Relaxed structures: Ti2NbVO8

Biaxial strain was applied to Ti2NbVO8 in the (001) plane. Positive strain is tensile. Indices refer to the conventional cell of the ordered crystal (Pmmm). The atoms and the rest of the lattice relaxed, so that the only stress is the imposed one.

Ti2NbVO8 (Pmmm), spin-polarized, unstable to distortion according to a learned potential, relaxed in PBE (Quantum ESPRESSO):
{"group": "Pmmm", "cell": {"a": 2.977, "b": 6.606, "c": 6.648}, "sites": [["Nb", "1f", 0.5, 0.5, 0], ["O", "2o", 0.5, 0.1955, 0], ["O", "2p", 0.5, 0.3054, 0.5], ["O", "2q", 0, 0, 0.3022], ["O", "2r", 0, 0.5, 0.2006], ["Ti", "1a", 0, 0, 0], ["Ti", "1d", 0.5, 0, 0.5], ["V", "1g", 0, 0.5, 0.5]]}

Ti2NbVO8 (Pmmm), -0.5% biaxial strain in the (001) plane, spin-polarized, relaxed in PBE (Quantum ESPRESSO):
{"group": "Pmmm", "cell": {"a": 2.962, "b": 6.573, "c": 6.661}, "sites": [["Nb", "1f", 0.5, 0.5, 0], ["O", "2o", 0.5, 0.1954, 0], ["O", "2p", 0.5, 0.3051, 0.5], ["O", "2q", 0, 0, 0.3019], ["O", "2r", 0, 0.5, 0.2014], ["Ti", "1a", 0, 0, 0], ["Ti", "1d", 0.5, 0, 0.5], ["V", "1g", 0, 0.5, 0.5]]}

Ti2NbVO8 (Pmmm), -1% biaxial strain in the (001) plane, spin-polarized, relaxed in PBE (Quantum ESPRESSO):
{"group": "Pmmm", "cell": {"a": 2.947, "b": 6.54, "c": 6.675}, "sites": [["Nb", "1f", 0.5, 0.5, 0], ["O", "2o", 0.5, 0.1954, 0], ["O", "2p", 0.5, 0.3049, 0.5], ["O", "2q", 0, 0, 0.3016], ["O", "2r", 0, 0.5, 0.2023], ["Ti", "1a", 0, 0, 0], ["Ti", "1d", 0.5, 0, 0.5], ["V", "1g", 0, 0.5, 0.5]]}

Ti2NbVO8 (Pmmm), -1.5% biaxial strain in the (001) plane, spin-polarized, relaxed in PBE (Quantum ESPRESSO):
{"group": "Pmmm", "cell": {"a": 2.933, "b": 6.507, "c": 6.689}, "sites": [["Nb", "1f", 0.5, 0.5, 0], ["O", "2o", 0.5, 0.1953, 0], ["O", "2p", 0.5, 0.3047, 0.5], ["O", "2q", 0, 0, 0.3013], ["O", "2r", 0, 0.5, 0.2032], ["Ti", "1a", 0, 0, 0], ["Ti", "1d", 0.5, 0, 0.5], ["V", "1g", 0, 0.5, 0.5]]}

Ti2NbVO8 (Pmmm), -1.5% biaxial strain in the (001) plane, other dimensions held, spin-polarized, relaxed in PBE (Quantum ESPRESSO):
{"group": "Pmmm", "cell": {"a": 2.933, "b": 6.507, "c": 6.647}, "sites": [["Nb", "1f", 0.5, 0.5, 0], ["O", "2o", 0.5, 0.1954, 0], ["O", "2p", 0.5, 0.3044, 0.5], ["O", "2q", 0, 0, 0.3011], ["O", "2r", 0, 0.5, 0.2036], ["Ti", "1a", 0, 0, 0], ["Ti", "1d", 0.5, 0, 0.5], ["V", "1g", 0, 0.5, 0.5]]}
